Monoclinic TiV3O8 from first principles

The starting structure is that of VO2 (P4_2/mnm), with 1/4 of the V replaced by Ti in one ordered arrangement.

PBEsol: plane-wave DFT (our DFT code), gave the structure
SevenNet-l3i5: machine-learned potential, relaxed for itself
MS2: meta-GGA DFT (VASP), at the PBEsol geometry
LDA: plane-wave DFT (VASP), at the PBEsol geometry

Computing times, on virtual CPUs of a shared Intel Xeon (Granite Rapids) server
Method | k-points | One run
PBEsol (our DFT code) | 6×6×7 | 2.8 min on 2 CPUs
LDA (VASP) | 6×6×7 | not given
MS2 (VASP) | 6×6×7 | not given
HSE03 (our DFT code) | 4×4×4 | 7.7 min on 4 CPUs
SevenNet-l3i5 | n/a | under 1 s on 1 CPU
One run is the wall time to compute the 12-atom cell from scratch, at fixed geometry with those k-points, plus any analysis of its bands, orbitals and charges, which differs between methods.

The density of states is a broadened average over interpolated bands, and can be 20% or more from the value at the Fermi level itself. PBEsol often misses the gap of magnetic compounds like this one. The spins were started parallel, and another order may lie lower. The k-mesh alone can make changes of about 3% in the density of states, so its trend here is hardly resolved.

The crystal is monoclinic, C2/m (No. 12), with a = 9.100 Å, b = 5.682 Å, c = 4.552 Å, β = 90.3°. Its sites are O 4i (0.151, 0, 0.694), 4i (0.349, 0, 0.299), 8j (0.100, 0.256, 0.200); Ti 2a (0, 0, 0); V 4f (1/4, 1/4, 1/2), 2b (0, 1/2, 0).

At 0 K, PBEsol finds it unstable, with imaginary vibration at the zone centre (down to 244i cm⁻¹).

Property | Method and value
Formation energy (eV/atom) | PBEsol gives −2.585
Spin moment per atom (μB) | PBEsol gives 0.25, MS2 gives 0.25, LDA gives 0.23
Volume per atom (Å³) | PBEsol gives 9.81, SevenNet-l3i5 gives 10.42
Bulk modulus (GPa) | PBEsol gives 242, SevenNet-l3i5 gives 219
Density of states within 0.4 eV of E_F (states/eV per atom) | PBEsol gives 0.50, MS2 gives 0.23, LDA gives 0.57
Shear modulus (GPa) | PBEsol gives 114, SevenNet-l3i5 gives 85

It has no band gap in PBEsol, and the states at the Fermi level are mainly V d.